Relaxed structures: SiTeI

The amount of Se in SiTeI was varied, by putting it in place of one Te atom in cells of 54, 36 and 18 atoms. In each cell the atoms and the lattice relaxed.

SiTeI (C2/m), relaxed in rVV10 (our DFT code):
{"group": "C2/m", "cell": {"a": 14.926, "b": 3.98, "c": 7.982, "beta": 115.96}, "sites": [["I", "4i", 0.1263, 0, 0.7842], ["Si", "4i", 0.0255, 0, 0.1624], ["Te", "4i", 0.1436, 0.5, 0.3113]]}

SiTeI (C2/m), relaxed in optPBE-vdW (VASP):
{"group": "C2/m", "cell": {"a": 15.255, "b": 3.978, "c": 8.171, "beta": 115.54}, "sites": [["I", "4i", 0.1227, 0, 0.7871], ["Si", "4i", 0.0249, 0, 0.1585], ["Te", "4i", 0.1396, 0.5, 0.3039]]}

SiTeI (C2/m), relaxed in HSE06+D3(BJ) (our DFT code):
{"group": "C2/m", "cell": {"a": 14.712, "b": 3.869, "c": 7.75, "beta": 115.73}, "sites": [["I", "4i", 0.1261, 0, 0.7843], ["Si", "4i", 0.0248, 0, 0.1639], ["Te", "4i", 0.1417, 0.5, 0.3136]]}

SiTeI (C2/m), relaxed in LDA (CP2K):
{"group": "C2/m", "cell": {"a": 14.641, "b": 3.89, "c": 7.867, "beta": 116.31}, "sites": [["I", "4i", 0.1271, 0, 0.786], ["Si", "4i", 0.0254, 0, 0.1619], ["Te", "4i", 0.1452, 0.5, 0.3092]]}

Se substituting for Te in SiTeI (C2/m), 5.56% Se, relaxed in r2SCAN+D3(BJ) (our DFT code):
54
Lattice="0 11.6914 0 -10.5966 0 -8.6418 -11.8259 5.8457 5.7583" pbc="T T T"
Si -10.94 3.897 -7.564
Si -10.937 7.816 -7.531
Si -10.937 11.67 -7.531
Te -9.855 1.947 -6.368
Te -9.855 5.848 -6.368
Te -9.881 9.743 -6.279
Te -15.685 5.849 -4.245
Te -15.684 9.743 -4.231
Te -15.685 13.636 -4.245
I -19.669 5.834 -4.083
I -19.675 9.743 -4.11
I -19.669 13.651 -4.083
Te -8.22 3.897 -3.295
Te -8.207 7.796 -3.294
Te -8.207 11.69 -3.294
I -12.18 3.897 -3.114
I -12.174 7.793 -3.105
I -12.174 11.693 -3.105
Si -14.618 3.897 -3.038
Si -14.612 7.791 -3.027
Si -14.612 11.694 -3.027
I -4.694 9.743 -2.159
Si -7.151 1.951 -2.08
I -4.713 1.95 -2.146
Si -7.151 5.843 -2.08
I -4.713 5.844 -2.146
Si -7.132 9.743 -2.086
Si -15.265 7.789 -0.783
Si -15.265 11.697 -0.783
Si -15.282 15.589 -0.799
I -17.705 7.795 -0.726
I -17.705 11.691 -0.726
I -17.721 15.589 -0.741
I -10.249 5.844 0.237
Si -7.811 5.844 0.161
I -10.235 9.743 0.215
Si -7.797 9.743 0.154
I -10.249 13.642 0.237
Si -7.811 13.641 0.161
Te -14.213 5.832 0.43
Te -14.197 9.743 0.424
Te -14.213 13.653 0.43
I -2.779 3.897 1.175
I -2.778 7.797 1.179
I -2.778 11.689 1.179
Te -6.74 3.897 1.371
Te -6.736 7.793 1.368
Te -6.736 11.693 1.368
Te -12.581 7.736 3.421
Te -12.581 11.75 3.421
Se -12.419 15.589 3.56
Si -11.507 5.755 4.628
Si -11.517 9.743 4.593
Si -11.507 13.731 4.628

Se substituting for Te in SiTeI (C2/m), 5.56% Se, relaxed in rVV10 (our DFT code):
54
Lattice="0 11.891 0 -10.4483 0 -8.5086 -11.7486 5.9455 5.7776" pbc="T T T"
Si -10.79 3.964 -7.415
Si -10.791 7.949 -7.388
Si -10.791 11.869 -7.388
Te -9.668 1.977 -6.218
Te -9.668 5.95 -6.218
Te -9.696 9.909 -6.133
Te -15.574 5.95 -4.158
Te -15.574 13.868 -4.158
Te -15.571 9.909 -4.139
I -19.409 5.932 -3.957
I -19.406 9.909 -3.973
I -19.409 13.886 -3.957
Te -8.181 3.964 -3.265
Te -8.16 7.93 -3.264
Te -8.16 11.889 -3.264
I -11.991 3.964 -3.038
I -11.981 7.925 -3.031
I -11.981 11.894 -3.031
Si -14.471 3.964 -2.949
Si -14.46 7.923 -2.935
Si -14.46 11.895 -2.935
I -4.598 1.984 -2.116
I -4.598 5.943 -2.116
Si -7.046 9.909 -2.05
I -4.567 9.909 -2.135
Si -7.077 1.986 -2.041
Si -7.077 5.942 -2.041
Si -15.108 7.92 -0.664
Si -15.108 11.898 -0.664
Si -15.136 15.855 -0.685
I -17.59 7.928 -0.6
I -17.59 11.89 -0.6
I -17.617 15.855 -0.62
Si -7.738 5.944 0.224
Si -7.715 9.909 0.214
Si -7.738 13.874 0.224
I -10.218 5.943 0.311
I -10.195 9.909 0.282
I -10.218 13.875 0.311
Te -14.003 9.909 0.546
Te -14.03 5.926 0.558
Te -14.03 13.892 0.558
I -2.819 3.964 1.204
I -2.821 7.929 1.207
I -2.821 11.889 1.207
Te -6.631 3.964 1.441
Te -6.625 7.925 1.438
Te -6.625 11.894 1.438
Te -12.542 7.872 3.42
Te -12.542 11.947 3.42
Se -12.387 15.855 3.551
Si -11.437 5.853 4.63
Si -11.44 9.909 4.602
Si -11.437 13.966 4.63

Se substituting for Te in SiTeI (C2/m), 5.56% Se, relaxed in optPBE-vdW (VASP):
54
Lattice="0 11.8849 0 -10.6947 0 -8.7725 -11.983 5.9424 5.9037" pbc="T T T"
Si -11.034 3.962 -7.678
Si -11.03 7.945 -7.644
Si -11.03 11.863 -7.644
Te -9.921 1.979 -6.471
Te -9.921 5.944 -6.471
Te -9.946 9.904 -6.381
Te -15.889 5.946 -4.262
Te -15.889 13.862 -4.262
Te -15.888 9.904 -4.248
I -19.894 5.93 -4.104
I -19.902 9.904 -4.133
I -19.894 13.878 -4.104
Te -8.338 3.962 -3.318
Te -8.323 7.925 -3.319
Te -8.323 11.883 -3.319
I -12.321 3.962 -3.141
I -12.315 7.921 -3.135
I -12.315 11.887 -3.135
Si -14.795 3.962 -3.044
Si -14.788 7.92 -3.034
Si -14.788 11.888 -3.034
I -4.769 1.983 -2.18
I -4.769 5.94 -2.18
I -4.747 9.904 -2.196
Si -7.242 1.984 -2.092
Si -7.242 5.94 -2.092
Si -7.22 9.904 -2.099
Si -15.428 7.918 -0.757
Si -15.428 11.89 -0.757
Si -15.447 15.846 -0.772
I -17.904 7.924 -0.679
I -17.904 11.884 -0.679
I -17.922 15.846 -0.694
Si -7.89 5.941 0.182
Si -7.873 9.904 0.173
Si -7.89 13.867 0.182
I -10.364 5.941 0.28
I -10.348 9.904 0.252
I -10.364 13.867 0.28
Te -14.352 5.929 0.47
Te -14.333 9.904 0.462
Te -14.352 13.879 0.47
I -2.81 3.962 1.214
I -2.808 7.926 1.218
I -2.808 11.882 1.218
Te -6.792 3.962 1.404
Te -6.788 7.921 1.401
Te -6.788 11.887 1.401
Te -12.773 7.863 3.537
Te -12.773 11.945 3.537
Se -12.608 15.846 3.681
Si -11.683 9.904 4.721
Si -11.669 5.852 4.759
Si -11.669 13.956 4.759

Se substituting for Te in SiTeI (C2/m), 5.56% Se, relaxed in HSE06+D3(BJ) (our DFT code):
54
Lattice="0 11.5504 0 -10.3491 0 -8.3832 -11.5189 5.7752 5.5483" pbc="T T T"
Si -10.693 3.85 -7.31
Si -10.692 7.723 -7.283
Si -10.692 11.528 -7.283
Te -9.6 1.921 -6.132
Te -9.6 5.78 -6.132
Te -9.627 9.625 -6.046
Te -15.324 5.78 -4.19
Te -15.321 9.625 -4.171
Te -15.324 13.47 -4.19
I -19.135 5.765 -4.005
I -19.133 9.625 -4.022
I -19.135 13.486 -4.005
Te -8.04 3.85 -3.257
Te -8.023 7.702 -3.256
Te -8.023 11.548 -3.256
I -11.828 3.85 -3.062
Si -14.249 3.85 -3
Si -14.24 7.696 -2.984
I -11.82 7.698 -3.049
Si -14.24 11.554 -2.984
I -11.82 11.553 -3.049
Si -6.965 1.928 -2.054
I -4.544 1.928 -2.101
Si -6.965 5.772 -2.054
I -4.544 5.772 -2.101
Si -6.94 9.625 -2.06
I -4.519 9.625 -2.112
Si -14.893 7.694 -0.759
Si -14.893 11.557 -0.759
Si -14.917 15.401 -0.781
I -17.316 7.701 -0.722
I -17.316 11.55 -0.722
I -17.339 15.401 -0.741
I -10.05 5.772 0.224
Si -7.629 5.774 0.168
I -10.034 9.625 0.202
Si -7.613 9.625 0.159
I -10.05 13.479 0.224
Si -7.629 13.477 0.168
Te -13.84 5.757 0.44
Te -13.819 9.625 0.433
Te -13.84 13.494 0.44
I -2.762 3.85 1.154
I -2.763 7.702 1.16
I -2.763 11.549 1.16
Te -6.55 3.85 1.364
Te -6.548 7.698 1.362
Te -6.548 11.552 1.362
Te -12.277 7.647 3.237
Te -12.277 11.603 3.237
Se -12.119 15.401 3.35
Si -11.205 5.684 4.424
Si -11.206 9.625 4.399
Si -11.205 13.566 4.424

Se substituting for Te in SiTeI (C2/m), 5.56% Se, relaxed in LDA (CP2K):
54
Lattice="0 11.6211 0 -10.2282 0 -8.3083 -11.5655 5.8105 5.7209" pbc="T T T"
Si -10.566 3.874 -7.24
Si -10.568 7.768 -7.21
Si -10.568 11.601 -7.21
Te -9.436 1.933 -6.078
Te -9.436 5.814 -6.078
Te -9.47 9.684 -5.986
Te -15.316 5.816 -4.004
Te -15.314 9.684 -3.982
Te -15.316 13.553 -4.004
I -19.049 5.799 -3.789
I -19.043 9.684 -3.809
I -19.049 13.57 -3.789
Te -8.055 3.874 -3.161
Te -8.035 7.749 -3.161
Te -8.035 11.62 -3.161
I -11.767 3.874 -2.913
I -11.755 7.745 -2.911
I -11.755 11.623 -2.911
Si -14.207 3.874 -2.829
Si -14.195 7.743 -2.814
Si -14.195 11.626 -2.814
I -4.475 9.684 -2.074
Si -6.943 1.941 -1.971
I -4.503 1.939 -2.045
Si -6.943 5.806 -1.971
I -4.503 5.808 -2.045
Si -6.914 9.684 -1.984
Si -14.836 7.74 -0.588
Si -14.836 11.628 -0.588
Si -14.87 15.495 -0.612
I -17.278 7.749 -0.524
I -17.278 11.62 -0.524
I -17.312 15.495 -0.548
Si -7.6 5.809 0.248
Si -7.576 9.684 0.235
Si -7.6 13.559 0.248
I -10.041 5.81 0.332
I -10.016 9.684 0.3
I -10.041 13.558 0.332
Te -13.759 5.789 0.602
Te -13.721 9.684 0.586
Te -13.759 13.579 0.602
I -2.775 3.874 1.18
I -2.779 7.748 1.184
I -2.779 11.621 1.184
Te -6.488 3.874 1.432
Te -6.481 7.746 1.427
Te -6.481 11.623 1.427
Te -12.368 7.692 3.424
Te -12.368 11.677 3.424
Se -12.209 15.495 3.543
Si -11.258 5.715 4.597
Si -11.257 9.684 4.567
Si -11.258 13.653 4.597

Se substituting for Te in SiTeI (C2/m), 8.33% Se, relaxed in r2SCAN+D3(BJ) (our DFT code) (doubtful: the k-mesh, or the interpolation on it, may be too coarse):
36
Lattice="3.1723 -5.8293 7.7333 -3.1723 -5.8293 -7.7333 11.7837 5.8293 -5.7029" pbc="T T T"
Si 8.269 -0.018 -12.31
Te 3.61 -1.943 -9.073
I 7.087 -3.887 -7.858
I 7.087 0.001 -7.859
Si 4.649 -3.885 -7.833
I 1.51 -3.884 -5.572
Si 3.949 -3.885 -5.604
Si 3.949 -0.001 -5.604
I 9.002 -5.832 -4.55
I 8.987 -1.943 -4.572
Si 11.424 -1.943 -4.626
I 9.002 1.946 -4.55
Si 11.441 1.961 -4.577
Te 4.994 -5.826 -4.367
Te 4.987 -1.943 -4.366
Te 12.485 -3.876 -3.389
Te 12.485 -0.01 -3.389
Te 12.467 3.886 -3.301
Te -0.708 -9.779 -2.352
Te -0.708 -5.766 -2.352
Se -0.558 -1.943 -2.19
Te 6.795 -3.883 -1.341
Te 6.795 -0.003 -1.341
Si 0.323 -7.772 -1.157
I 2.762 -7.772 -1.188
I 2.775 -3.875 -1.158
I 2.775 -0.012 -1.158
Si 0.34 -3.798 -1.109
Si 7.821 -5.83 -0.1
Si 7.84 -1.943 -0.102
I 10.279 -1.943 -0.137
Si 7.137 -1.943 2.127
I 4.682 -5.832 2.162
I 4.698 -1.943 2.152
Te 8.166 -3.89 3.367
Si 3.513 -5.917 6.624

Se substituting for Te in SiTeI (C2/m), 8.33% Se, relaxed in rVV10 (our DFT code) (doubtful: the k-mesh, or the interpolation on it, may be too coarse):
36
Lattice="3.123 -5.9209 7.6761 -3.123 -5.9209 -7.6761 11.657 5.9209 -5.6839" pbc="T T T"
Si 8.183 -0.016 -12.225
Te 3.576 -1.974 -9.074
Si 4.621 -3.946 -7.803
I 7.101 -3.949 -7.814
I 7.101 0.002 -7.814
Si 3.896 -3.946 -5.557
Si 3.896 -0.001 -5.557
I 1.415 -3.942 -5.537
I 8.806 -1.974 -4.557
Si 11.285 -1.974 -4.598
I 8.825 -5.923 -4.534
I 8.825 1.975 -4.534
Si 11.306 1.99 -4.549
Te 4.95 -5.916 -4.288
Te 4.941 -1.974 -4.288
Te 12.353 -3.934 -3.327
Te 12.353 -0.014 -3.327
Te 12.338 3.947 -3.244
Te -0.702 -9.931 -2.398
Te -0.702 -5.858 -2.398
Se -0.57 -1.974 -2.228
Te 6.717 -3.942 -1.4
Te 6.717 -0.005 -1.4
Si 0.334 -7.895 -1.167
I 2.816 -7.895 -1.173
I 2.824 -3.934 -1.157
I 2.824 -0.013 -1.157
Si 0.347 -3.859 -1.121
I 10.251 -1.974 -0.15
Si 7.744 -5.922 -0.127
Si 7.77 -1.974 -0.13
I 4.538 -5.926 2.139
I 4.561 -1.974 2.125
Si 7.042 -1.974 2.116
Te 8.073 -3.952 3.388
Si 3.47 -6.009 6.555

Se substituting for Te in SiTeI (C2/m), 8.33% Se, relaxed in optPBE-vdW (VASP) (doubtful: the k-mesh, or the interpolation on it, may be too coarse):
36
Lattice="3.2101 -5.9217 7.9055 -3.2101 -5.9217 -7.9055 11.9129 5.9217 -5.8254" pbc="T T T"
Si 8.36 -0.018 -12.591
Te 3.638 -1.974 -9.254
Si 4.693 -3.947 -7.994
I 7.168 -3.948 -8.028
I 7.168 0.001 -8.028
I 1.521 -3.945 -5.692
Si 3.996 -3.947 -5.736
Si 3.996 -0.001 -5.736
I 9.082 -1.974 -4.668
Si 11.555 -1.974 -4.734
Si 11.571 1.992 -4.685
I 9.096 -5.924 -4.647
I 9.096 1.976 -4.647
Te 5.059 -5.919 -4.478
Te 5.052 -1.974 -4.477
Te 12.633 -3.938 -3.477
Te 12.633 -0.01 -3.477
Te 12.614 3.948 -3.389
Te -0.731 -9.934 -2.388
Te -0.731 -5.857 -2.388
Se -0.578 -1.974 -2.223
Te 6.863 -3.944 -1.351
Te 6.863 -0.003 -1.351
Si 0.319 -7.896 -1.174
I 2.795 -7.896 -1.219
I 2.809 -3.936 -1.184
I 2.809 -0.012 -1.184
Si 0.339 -3.86 -1.124
Si 7.904 -5.923 -0.089
Si 7.925 -1.974 -0.093
I 10.4 -1.974 -0.139
I 4.731 -5.924 2.213
I 4.748 -1.974 2.198
Si 7.224 -1.974 2.166
Te 8.269 -3.951 3.427
Si 3.549 -6.009 6.782

Se substituting for Te in SiTeI (C2/m), 8.33% Se, relaxed in HSE06+D3(BJ) (our DFT code):
36
Lattice="3.0571 -5.764 7.4337 -3.0571 -5.764 -7.4337 11.5167 5.764 -5.548" pbc="T T T"
Si 8.137 -0.017 -11.859
Te 3.473 -1.921 -8.797
Si 4.554 -3.841 -7.601
I 6.974 -3.842 -7.647
I 6.974 -0.001 -7.647
Si 3.887 -3.842 -5.381
Si 3.887 0 -5.381
I 1.466 -3.841 -5.329
Si 11.164 -1.921 -4.478
I 8.772 -5.767 -4.374
I 8.744 -1.921 -4.406
I 8.772 1.924 -4.374
Si 11.194 1.938 -4.425
Te 4.976 -5.759 -4.184
Te 4.963 -1.921 -4.183
Te 12.262 -3.827 -3.273
Te 12.262 -0.016 -3.273
Te 12.267 3.843 -3.195
Te -0.763 -9.668 -2.308
Te -0.763 -5.702 -2.308
Se -0.601 -1.921 -2.173
Te 6.551 -3.836 -1.365
Te 6.551 -0.007 -1.365
Si 0.305 -7.685 -1.152
I 2.727 -7.685 -1.193
I 2.738 -3.833 -1.169
I 2.738 -0.01 -1.169
Si 0.32 -3.755 -1.107
Si 7.611 -5.765 -0.167
Si 7.643 -1.921 -0.169
I 10.064 -1.921 -0.23
Si 6.969 -1.921 2.05
I 4.523 -5.766 2.104
I 4.547 -1.921 2.089
Te 8.033 -3.848 3.25
Si 3.378 -5.852 6.327

Se substituting for Te in SiTeI (C2/m), 8.33% Se, relaxed in LDA (CP2K) (doubtful: the k-mesh, or the interpolation on it, may be too coarse):
36
Lattice="3.0749 -5.7841 7.5578 -3.0749 -5.7841 -7.5578 11.4199 5.7841 -5.5727" pbc="T T T"
Si 7.986 -0.016 -12.02
Te 3.51 -1.928 -8.919
Si 4.538 -3.855 -7.663
I 6.979 -3.859 -7.647
I 6.979 0.003 -7.647
I 1.353 -3.853 -5.481
Si 3.795 -3.855 -5.471
Si 3.795 -0.001 -5.471
I 8.618 -5.784 -4.473
I 8.601 -1.928 -4.497
Si 11.042 -1.928 -4.514
I 8.618 1.928 -4.473
Si 11.061 1.944 -4.462
Te 4.831 -5.78 -4.216
Te 4.822 -1.928 -4.215
Te 12.096 -3.843 -3.259
Te 12.096 -0.013 -3.259
Te 12.074 3.856 -3.17
Te -0.678 -9.702 -2.352
Te -0.678 -5.722 -2.352
Se -0.553 -1.928 -2.185
Te 6.598 -3.852 -1.363
Te 6.598 -0.004 -1.363
Si 0.346 -7.712 -1.14
I 2.789 -7.712 -1.12
Si 0.353 -3.765 -1.093
I 2.791 -3.843 -1.105
I 2.791 -0.013 -1.105
Si 7.613 -5.785 -0.106
Si 7.631 -1.928 -0.108
I 10.071 -1.928 -0.096
I 4.428 -5.787 2.076
I 4.445 -1.928 2.07
Si 6.887 -1.928 2.086
Te 7.906 -3.86 3.342
Si 3.428 -5.875 6.464

Se substituting for Te in SiTeI (C2/m), 16.7% Se, relaxed in r2SCAN+D3(BJ) (our DFT code):
18
Lattice="-4.35 0 6.7014 7.463 -5.8001 0.9534 7.463 5.8001 0.9534" pbc="T T T"
Si -0.334 -0.017 1.13
Si 7.123 -1.933 2.029
I 4.687 -1.933 2.109
I 4.691 1.938 2.148
Si 7.129 1.951 2.084
I 12.154 -0.004 3.101
Te 8.205 -3.857 3.254
Te 8.205 -0.01 3.254
Te 8.193 3.867 3.337
Te 2.36 -3.927 5.318
Te 2.36 0.06 5.318
I -1.598 -0.009 5.512
Se 2.512 3.867 5.472
I 5.871 -1.933 6.414
Si 3.434 -1.933 6.49
I 5.865 1.943 6.465
Si 3.432 2.021 6.542
Si 10.895 -0.087 7.496

Se substituting for Te in SiTeI (C2/m), 16.7% Se, relaxed in rVV10 (our DFT code):
18
Lattice="-4.3437 0 6.6687 7.3876 -5.8986 0.9068 7.3876 5.8986 0.9068" pbc="T T T"
Si -0.335 -0.016 1.144
Si 7.051 -1.966 1.994
I 4.573 -1.966 2.078
I 4.573 1.971 2.126
Si 7.053 1.982 2.051
I 11.961 -0.005 3.033
Te 8.161 -3.921 3.233
Te 8.161 -0.012 3.233
Te 8.158 3.932 3.303
Te 2.259 -3.989 5.22
Te 2.259 0.057 5.22
Se 2.398 3.932 5.372
I -1.555 -0.011 5.453
I 5.856 -1.966 6.316
Si 3.376 -1.966 6.399
I 5.832 1.977 6.36
Si 3.358 2.055 6.449
Si 10.745 -0.089 7.356

Se substituting for Te in SiTeI (C2/m), 16.7% Se, relaxed in optPBE-vdW (VASP):
18
Lattice="-4.4204 0 6.8427 7.5471 -5.8957 0.9497 7.5471 5.8957 0.9497" pbc="T T T"
Si -0.329 -0.018 1.147
Si 7.213 -1.965 2.041
I 4.741 -1.965 2.137
Si 7.218 1.983 2.097
I 4.745 1.97 2.182
I 12.292 -0.005 3.131
Te 8.319 -3.921 3.281
Te 8.319 -0.009 3.281
Te 8.312 3.93 3.36
Te 2.34 -3.992 5.426
Te 2.34 0.061 5.426
I -1.638 -0.01 5.616
Se 2.494 3.93 5.586
I 5.916 -1.965 6.513
Si 3.442 -1.965 6.611
I 5.909 1.976 6.566
Si 3.441 2.052 6.664
Si 10.988 -0.087 7.614

Se substituting for Te in SiTeI (C2/m), 16.7% Se, relaxed in HSE06+D3(BJ) (our DFT code):
18
Lattice="-4.2297 0 6.4849 7.2763 -5.7312 0.9354 7.2763 5.7312 0.9354" pbc="T T T"
Si -0.333 -0.017 1.121
Si 6.935 -1.91 2.001
I 4.516 -1.91 2.066
I 4.522 1.915 2.11
Si 6.943 1.927 2.057
I 11.798 -0.005 3.046
Te 8.026 -3.809 3.213
Te 8.026 -0.012 3.213
Te 8.019 3.821 3.291
Te 2.288 -3.875 5.111
Te 2.288 0.055 5.111
Se 2.434 3.821 5.243
I -1.499 -0.009 5.32
I 5.796 -1.91 6.212
Si 3.375 -1.91 6.268
I 5.777 1.919 6.255
Si 3.361 1.998 6.314
Si 10.637 -0.087 7.25

Se substituting for Te in SiTeI (C2/m), 16.7% Se, relaxed in LDA (CP2K):
18
Lattice="-4.2841 0 6.5571 7.2519 -5.7634 0.8692 7.2519 5.7634 0.8692" pbc="T T T"
Si -0.331 -0.014 1.122
Si 6.913 -1.921 1.93
I 4.475 -1.921 2.008
Si 6.921 1.935 1.991
I 4.48 1.923 2.059
I 11.732 -0.002 2.928
Te 8.026 -3.828 3.143
Te 8.026 -0.014 3.143
Te 8.025 3.842 3.217
Te 2.178 -3.9 5.127
Te 2.178 0.058 5.127
Se 2.322 3.842 5.27
I -1.535 -0.009 5.371
I 5.736 -1.921 6.192
I 5.717 1.93 6.24
Si 3.297 -1.921 6.271
Si 3.282 2.012 6.324
Si 10.534 -0.091 7.194
